Relaxed structures: TiCoAgCu

Hydrostatic pressure was applied to TiCoAgCu. The atoms and the lattice relaxed at each pressure.

TiCoAgCu (P4mm), relaxed in r2SCAN (our DFT code):
{"group": "P4mm", "cell": {"a": 3.025, "c": 6.023}, "sites": [["Ag", "1a", 0, 0, 0.8791], ["Co", "1b", 0.5, 0.5, 0.5857], ["Cu", "1b", 0.5, 0.5, 0.1365], ["Ti", "1a", 0, 0, 0.3987]]}

TiCoAgCu (P4mm), relaxed in PBEsol (our DFT code):
{"group": "P4mm", "cell": {"a": 3.036, "c": 5.851}, "sites": [["Ag", "1a", 0, 0, 0.8796], ["Co", "1b", 0.5, 0.5, 0.5873], ["Cu", "1b", 0.5, 0.5, 0.1354], ["Ti", "1a", 0, 0, 0.3977]]}

TiCoAgCu (P4mm), relaxed in OFR2 (VASP):
{"group": "P4mm", "cell": {"a": 3.026, "c": 5.915}, "sites": [["Ag", "1a", 0, 0, 0.8794], ["Co", "1b", 0.5, 0.5, 0.5876], ["Cu", "1b", 0.5, 0.5, 0.1353], ["Ti", "1a", 0, 0, 0.3977]]}

TiCoAgCu (P4mm), relaxed in r2SCAN+rVV10 (our DFT code):
{"group": "P4mm", "cell": {"a": 3.021, "c": 5.958}, "sites": [["Ag", "1a", 0, 0, 0.8794], ["Co", "1b", 0.5, 0.5, 0.5871], ["Cu", "1b", 0.5, 0.5, 0.1356], ["Ti", "1a", 0, 0, 0.3978]]}

TiCoAgCu (P4mm), at 2 GPa, relaxed in r2SCAN (our DFT code):
{"group": "P4mm", "cell": {"a": 3.016, "c": 5.977}, "sites": [["Ag", "1a", 0, 0, 0.8792], ["Co", "1b", 0.5, 0.5, 0.5866], ["Cu", "1b", 0.5, 0.5, 0.136], ["Ti", "1a", 0, 0, 0.3982]]}

TiCoAgCu (P4mm), at 2 GPa, relaxed in PBEsol (our DFT code):
{"group": "P4mm", "cell": {"a": 3.031, "c": 5.793}, "sites": [["Ag", "1a", 0, 0, 0.8798], ["Co", "1b", 0.5, 0.5, 0.5883], ["Cu", "1b", 0.5, 0.5, 0.1348], ["Ti", "1a", 0, 0, 0.397]]}

TiCoAgCu (P4mm), at 2 GPa, relaxed in OFR2 (VASP):
{"group": "P4mm", "cell": {"a": 3.02, "c": 5.862}, "sites": [["Ag", "1a", 0, 0, 0.8796], ["Co", "1b", 0.5, 0.5, 0.5886], ["Cu", "1b", 0.5, 0.5, 0.1347], ["Ti", "1a", 0, 0, 0.3971]]}

TiCoAgCu (P4mm), at 2 GPa, relaxed in r2SCAN+rVV10 (our DFT code):
{"group": "P4mm", "cell": {"a": 3.014, "c": 5.912}, "sites": [["Ag", "1a", 0, 0, 0.8796], ["Co", "1b", 0.5, 0.5, 0.588], ["Cu", "1b", 0.5, 0.5, 0.1351], ["Ti", "1a", 0, 0, 0.3973]]}

TiCoAgCu (P4mm), at 4 GPa, relaxed in r2SCAN (our DFT code):
{"group": "P4mm", "cell": {"a": 3.008, "c": 5.934}, "sites": [["Ag", "1a", 0, 0, 0.8794], ["Co", "1b", 0.5, 0.5, 0.5874], ["Cu", "1b", 0.5, 0.5, 0.1355], ["Ti", "1a", 0, 0, 0.3977]]}

TiCoAgCu (P4mm), at 4 GPa, relaxed in PBEsol (our DFT code):
{"group": "P4mm", "cell": {"a": 3.028, "c": 5.737}, "sites": [["Ag", "1a", 0, 0, 0.8801], ["Co", "1b", 0.5, 0.5, 0.5893], ["Cu", "1b", 0.5, 0.5, 0.1343], ["Ti", "1a", 0, 0, 0.3964]]}

TiCoAgCu (P4mm), at 4 GPa, relaxed in OFR2 (VASP):
{"group": "P4mm", "cell": {"a": 3.015, "c": 5.811}, "sites": [["Ag", "1a", 0, 0, 0.8798], ["Co", "1b", 0.5, 0.5, 0.5894], ["Cu", "1b", 0.5, 0.5, 0.1344], ["Ti", "1a", 0, 0, 0.3964]]}

TiCoAgCu (P4mm), at 4 GPa, relaxed in r2SCAN+rVV10 (our DFT code):
{"group": "P4mm", "cell": {"a": 3.006, "c": 5.869}, "sites": [["Ag", "1a", 0, 0, 0.8797], ["Co", "1b", 0.5, 0.5, 0.5888], ["Cu", "1b", 0.5, 0.5, 0.1347], ["Ti", "1a", 0, 0, 0.3968]]}

TiCoAgCu (P4mm), at 6 GPa, relaxed in r2SCAN (our DFT code):
{"group": "P4mm", "cell": {"a": 3.001, "c": 5.893}, "sites": [["Ag", "1a", 0, 0, 0.8795], ["Co", "1b", 0.5, 0.5, 0.5882], ["Cu", "1b", 0.5, 0.5, 0.1351], ["Ti", "1a", 0, 0, 0.3972]]}

TiCoAgCu (P4mm), at 6 GPa, relaxed in PBEsol (our DFT code):
{"group": "P4mm", "cell": {"a": 3.025, "c": 5.683}, "sites": [["Ag", "1a", 0, 0, 0.8803], ["Co", "1b", 0.5, 0.5, 0.5902], ["Cu", "1b", 0.5, 0.5, 0.1337], ["Ti", "1a", 0, 0, 0.3958]]}

TiCoAgCu (P4mm), at 6 GPa, relaxed in OFR2 (VASP):
{"group": "P4mm", "cell": {"a": 3.015, "c": 5.74}, "sites": [["Ag", "1a", 0, 0, 0.8802], ["Co", "1b", 0.5, 0.5, 0.5905], ["Cu", "1b", 0.5, 0.5, 0.1336], ["Ti", "1a", 0, 0, 0.3958]]}

TiCoAgCu (P4mm), at 6 GPa, relaxed in r2SCAN+rVV10 (our DFT code):
{"group": "P4mm", "cell": {"a": 3.0, "c": 5.826}, "sites": [["Ag", "1a", 0, 0, 0.8798], ["Co", "1b", 0.5, 0.5, 0.5895], ["Cu", "1b", 0.5, 0.5, 0.1343], ["Ti", "1a", 0, 0, 0.3963]]}

TiCoAgCu (P4mm), at 8 GPa, relaxed in r2SCAN (our DFT code):
{"group": "P4mm", "cell": {"a": 2.994, "c": 5.853}, "sites": [["Ag", "1a", 0, 0, 0.8796], ["Co", "1b", 0.5, 0.5, 0.5889], ["Cu", "1b", 0.5, 0.5, 0.1347], ["Ti", "1a", 0, 0, 0.3967]]}

TiCoAgCu (P4mm), at 8 GPa, relaxed in PBEsol (our DFT code):
{"group": "P4mm", "cell": {"a": 3.02, "c": 5.639}, "sites": [["Ag", "1a", 0, 0, 0.8804], ["Co", "1b", 0.5, 0.5, 0.5911], ["Cu", "1b", 0.5, 0.5, 0.1332], ["Ti", "1a", 0, 0, 0.3953]]}

TiCoAgCu (P4mm), at 8 GPa, relaxed in OFR2 (VASP):
{"group": "P4mm", "cell": {"a": 3.016, "c": 5.672}, "sites": [["Ag", "1a", 0, 0, 0.8805], ["Co", "1b", 0.5, 0.5, 0.5916], ["Cu", "1b", 0.5, 0.5, 0.1328], ["Ti", "1a", 0, 0, 0.3951]]}

TiCoAgCu (P4mm), at 8 GPa, relaxed in r2SCAN+rVV10 (our DFT code):
{"group": "P4mm", "cell": {"a": 2.996, "c": 5.779}, "sites": [["Ag", "1a", 0, 0, 0.88], ["Co", "1b", 0.5, 0.5, 0.5903], ["Cu", "1b", 0.5, 0.5, 0.1339], ["Ti", "1a", 0, 0, 0.3958]]}
